YAu5 (P4/mmm)

The starting structure is a calculated one from the Alexandria database (agm003196139).

How was it computed?
r2SCAN: meta-GGA DFT (our DFT code), gave the structure
HSE06: hybrid DFT (our DFT code), relaxed for itself

Computing times, on virtual CPUs of a shared AMD EPYC server
Method | k-points | One run
r2SCAN (our DFT code) | 10×10×4 | 55 s on 1 CPU
MS2 (VASP) | 10×10×4 | not given
r2SCAN-L (VASP) | 10×10×4 | not given
HSE06 (our DFT code) | 8×8×3 | 44 s on 4 CPUs
One run is the wall time to compute the 6-atom cell from scratch, at fixed geometry with those k-points, plus any analysis of its bands, orbitals and charges, which differs between methods.

The plasma energy is the unscreened one, from the bands' slopes on the Fermi surface, which was sampled on a fine grid of its own, and not on the k-mesh. It is not the plasmon's energy, which is shifted by transitions between bands. Among metals that have been measured, Drude fits to optical data mostly come within 10% of such values for simple and noble metals. They are up to about 40% lower for transition metals and their compounds, and lower still for strongly correlated ones. The mean over directions is a root mean square. Spin-orbit coupling can matter with Au: in tests on metals with 5d elements, it lowered the plasma energy by 5% typically and 17% at most. The resistivity is only the part that phonons cause in a perfect, ordered crystal, by the Boltzmann equation with harmonic phonons and no thermal expansion. In tests, half of 74 compounds measured 1.1 to 2 times r2SCAN's value, or 1.2 to 2.1 times PBEsol's, in part from their defects. A quarter measured more, carbides often several times as much, and a few about a third less than was computed. Spin-orbit coupling is left out, and can matter with Au: in tests with Ta, W, Re, Ir and Pt, leaving it out put the resistivity 4 to 36% low. The mean over directions is the inverse of the mean conductivity, and is near a polycrystal's value. HSE06 tends to make a metal's bands too wide and its moments too large, so a GGA is often nearer to measurement.

Where are the atoms?
Tetragonal, P4/mmm (No. 123), with a = 3.658 Å, c = 8.703 Å
Y 1a (0, 0, 0)
Au 1d (1/2, 1/2, 1/2), 2g (0, 0, 0.338), 2h (1/2, 1/2, 0.179)

What is known of its stability?
At 0 K, r2SCAN finds no imaginary vibration in a supercell of 192 atoms.

What does the calculation predict?
Method | Formation energy (eV/atom) | Volume per atom (Å³) | Resistivity from phonons at 300 K (mean over directions), in μΩ cm | Drude plasma energy (mean over directions), in eV
r2SCAN | −0.436 | 19.41 | 15.4 | 5.77
HSE06 | −0.402 | 19.37 | n/a | n/a

It has no band gap in r2SCAN. It has none in HSE06 either.